Relaxed structures: Ba2InBi

Films of Ba2InBi with (010) faces were cut to different thicknesses. Each has the bulk's composition, and bare surfaces. Indices refer to the conventional cell of the ordered crystal (Amm2). The in-plane lattice was held at the bulk's, and all atoms relaxed.

The (010) surface of Ba2InBi (Amm2), 5.3 Å film, relaxed in PBE (VASP):
8
Lattice="4.8924 0 0 0 12.983 0 0 0 15.6603" pbc="T T F"
Ba 0 4.435 6.177
Ba 2.446 8.577 6.2
Bi 2.446 12.017 7.21
In 0 0.937 7.281
In 0 7.429 8.379
Bi 2.446 5.526 8.451
Ba 2.446 2.085 9.461
Ba 0 10.926 9.484

The (010) surface of Ba2InBi (Amm2), 8.0 Å film, relaxed in PBE (VASP):
12
Lattice="4.8924 0 0 0 12.983 0 0 0 18.3206" pbc="T T F"
Bi 2.446 12.05 6.503
In 0 0.916 6.702
Ba 0 4.622 6.677
Ba 2.446 8.473 6.653
Ba 2.446 1.715 9.16
Bi 2.446 5.399 9.16
In 0 7.543 9.16
Ba 0 11.119 9.16
In 0 0.916 11.619
Ba 0 4.622 11.643
Ba 2.446 8.473 11.667
Bi 2.446 12.05 11.817

The (010) surface of Ba2InBi (Amm2), 10.6 Å film, relaxed in PBE (VASP):
16
Lattice="4.8924 0 0 0 12.983 0 0 0 20.9809" pbc="T T F"
Ba 0 4.63 6.472
Ba 2.446 8.47 6.471
In 0 0.898 6.828
Bi 2.446 12.02 6.799
Bi 2.446 5.487 8.925
In 0 7.545 8.958
Ba 2.446 1.749 9.311
Ba 0 11.134 9.401
Ba 0 4.642 11.58
Ba 2.446 8.24 11.67
In 0 1.054 12.023
Bi 2.446 11.978 12.056
Bi 2.446 5.528 14.181
In 0 7.39 14.153
Ba 2.446 1.979 14.51
Ba 0 11.121 14.509
